Relaxed structures: Si3C2Ge

Films of Si3C2Ge with (100) faces were cut to different thicknesses. Each has the bulk's composition, and bare surfaces. Indices refer to the conventional cell of the ordered crystal (I-4m2). The in-plane lattice was held at the bulk's, and all atoms relaxed.

Si3C2Ge (I-4m2), relaxed in PBE (VASP):
{"group": "I-4m2", "cell": {"a": 3.282, "c": 14.912}, "sites": [["C", "4e", 0, 0, 0.3201], ["Ge", "2a", 0, 0, 0], ["Si", "2d", 0, 0.5, 0.75], ["Si", "4f", 0, 0.5, 0.1113]]}

The (100) surface of Si3C2Ge (I-4m2), 4.9 Å film, relaxed in PBE (VASP):
18
Lattice="3.2819 0 0 0 14.912 0 0 0 16.2819" pbc="T T F"
Ge 1.641 7.679 5.805
C 1.641 11.919 6.532
Si 0 1.868 6.596
C 1.641 2.685 6.608
Si 0 11.137 6.785
Si 0 6.274 6.896
Si 1.641 3.77 8.141
C 0 4.856 8.141
Si 1.641 8.701 8.141
C 0 9.771 8.141
Si 1.641 12.885 8.141
Ge 0 14.832 8.141
Si 0 6.274 9.386
Si 0 11.137 9.497
Si 0 1.868 9.686
C 1.641 2.685 9.674
C 1.641 11.919 9.75
Ge 1.641 7.679 10.477

The (100) surface of Si3C2Ge (I-4m2), 6.6 Å film, relaxed in PBE (VASP):
24
Lattice="3.2819 0 0 0 14.912 0 0 0 17.9228" pbc="T T F"
Ge 1.641 7.55 6.101
C 1.641 11.77 6.37
Si 0 2.012 6.525
C 1.641 2.806 6.713
Si 0 11.06 6.74
Si 0 6.376 7.343
Ge 0 14.827 7.605
Si 1.641 13.085 7.664
C 0 9.915 8.231
Si 1.641 3.818 8.264
Si 1.641 8.836 8.263
C 0 4.875 8.462
C 1.641 12.331 9.461
Si 0 1.38 9.66
C 1.641 2.459 9.691
Si 0 11.274 9.658
Si 0 5.629 10.259
Ge 1.641 7.371 10.318
Si 1.641 13.832 10.58
Si 1.641 3.604 11.183
C 0 10.262 11.21
Si 1.641 9.468 11.398
C 0 4.314 11.553
Ge 0 0.094 11.822

The (100) surface of Si3C2Ge (I-4m2), 8.2 Å film, relaxed in PBE (VASP):
30
Lattice="3.2819 0 0 0 14.912 0 0 0 19.5638" pbc="T T F"
Ge 1.641 7.534 5.734
Si 0 1.836 6.567
C 1.641 12.052 6.594
C 1.641 2.634 6.676
Si 0 11.324 6.866
Si 0 6.391 7.068
Si 1.641 8.862 7.871
Ge 0 14.862 8.013
Si 1.641 3.779 8.114
C 0 9.907 8.117
Si 1.641 13.056 8.149
C 0 4.838 8.163
Si 0 1.693 9.782
C 1.641 2.756 9.782
Si 0 5.801 9.782
Ge 1.641 7.486 9.782
Si 0 10.94 9.782
C 1.641 12.041 9.782
C 0 4.838 11.401
C 0 9.907 11.447
Si 1.641 13.056 11.415
Si 1.641 3.779 11.45
Ge 0 14.862 11.551
Si 1.641 8.862 11.692
Si 0 6.391 12.496
Si 0 11.324 12.698
C 1.641 2.634 12.888
Si 0 1.836 12.997
C 1.641 12.052 12.97
Ge 1.641 7.534 13.83

The (100) surface of Si3C2Ge (I-4m2), 9.8 Å film, relaxed in PBE (VASP):
36
Lattice="3.2819 0 0 0 14.912 0 0 0 21.2047" pbc="T T F"
Ge 1.641 7.464 5.801
C 1.641 11.911 6.487
Si 0 1.996 6.631
C 1.641 2.803 6.751
Si 0 11.203 6.813
Si 0 6.474 7.249
Ge 0 14.823 7.749
Si 1.641 8.781 7.937
Si 1.641 13.047 7.947
Si 1.641 3.902 8.239
C 0 9.861 8.151
C 0 4.937 8.376
Si 0 1.662 9.56
C 1.641 12.099 9.635
Si 0 11.014 9.704
C 1.641 2.696 9.773
Ge 1.641 7.472 9.942
Si 0 5.791 10.077
Si 1.641 13.247 11.128
Ge 0 0.016 11.263
C 0 10.152 11.432
Si 1.641 3.558 11.501
C 0 4.643 11.569
Si 1.641 9.118 11.644
C 1.641 12.393 12.828
Si 0 11.358 12.966
C 1.641 2.405 13.054
Si 0 1.325 13.268
Si 0 5.591 13.258
Ge 1.641 7.367 13.456
Si 1.641 13.93 13.956
Si 1.641 3.747 14.392
C 0 10.259 14.454
Si 1.641 9.452 14.574
C 0 4.455 14.718
Ge 0 0.008 15.403
